Relaxed structures: AlP

In AlP, one Al atom in 16 was replaced by Ge or Pb. All runs used one cell of 32 atoms, in which the atoms and the lattice relaxed.

Ge substituting for Al in AlP (F-43m), 1 in 16, spin-polarized, relaxed in PBEsol (VASP):
{"group": "I-43m", "cell": {"a": 10.935}, "sites": [["Al", "6b", 0, 0, 0.5], ["Al", "24g", 0.0017, 0.2504, 0.2504], ["Ge", "2a", 0, 0, 0], ["P", "8c", 0.1257, 0.1257, 0.8743], ["P", "24g", 0.1245, 0.3746, 0.6254]]}

Pb substituting for Al in AlP (F-43m), 1 in 16, spin-polarized, relaxed in PBEsol (VASP):
{"group": "I-43m", "cell": {"a": 11.024}, "sites": [["Al", "6b", 0, 0, 0.5], ["Al", "24g", 0.0003, 0.2537, 0.2537], ["P", "8c", 0.139, 0.139, 0.861], ["P", "24g", 0.1232, 0.1232, 0.3744], ["Pb", "2a", 0, 0, 0]]}
